Relaxed structures: ScMo2Cr

Biaxial strain was applied to ScMo2Cr in the (100) plane. Positive strain is tensile. Indices refer to the conventional cell of the ordered crystal (P2/m). The atoms and the rest of the lattice relaxed, so that the only stress is the imposed one.

ScMo2Cr (P2/m), -2% biaxial strain in the (100) plane, relaxed in PBEsol (VASP):
{"group": "P2/m", "cell": {"a": 2.816, "b": 4.222, "c": 5.11, "beta": 99.86}, "sites": [["Cr", "1a", 0, 0, 0], ["Mo", "2n", 0.2308, 0.5, 0.7605], ["Sc", "1g", 0.5, 0, 0.5]]}

ScMo2Cr (P2/m), -1% biaxial strain in the (100) plane, relaxed in PBEsol (VASP):
{"group": "P2/m", "cell": {"a": 2.781, "b": 4.265, "c": 5.162, "beta": 99.86}, "sites": [["Cr", "1a", 0, 0, 0], ["Mo", "2n", 0.2303, 0.5, 0.7607], ["Sc", "1g", 0.5, 0, 0.5]]}

ScMo2Cr (P2/m), +1% biaxial strain in the (100) plane, relaxed in PBEsol (VASP):
{"group": "P2/m", "cell": {"a": 2.719, "b": 4.351, "c": 5.267, "beta": 100.1}, "sites": [["Cr", "1a", 0, 0, 0], ["Mo", "2n", 0.2297, 0.5, 0.7612], ["Sc", "1g", 0.5, 0, 0.5]]}

ScMo2Cr (P2/m), +2% biaxial strain in the (100) plane, relaxed in PBEsol (VASP):
{"group": "P2/m", "cell": {"a": 2.693, "b": 4.394, "c": 5.319, "beta": 100.39}, "sites": [["Cr", "1a", 0, 0, 0], ["Mo", "2n", 0.2295, 0.5, 0.7616], ["Sc", "1g", 0.5, 0, 0.5]]}

ScMo2Cr (P2/m), +2% biaxial strain in the (100) plane, other dimensions held, relaxed in PBEsol (VASP):
{"group": "P2/m", "cell": {"a": 2.75, "b": 4.394, "c": 5.319, "beta": 100.11}, "sites": [["Cr", "1a", 0, 0, 0], ["Mo", "2n", 0.2284, 0.5, 0.7622], ["Sc", "1g", 0.5, 0, 0.5]]}
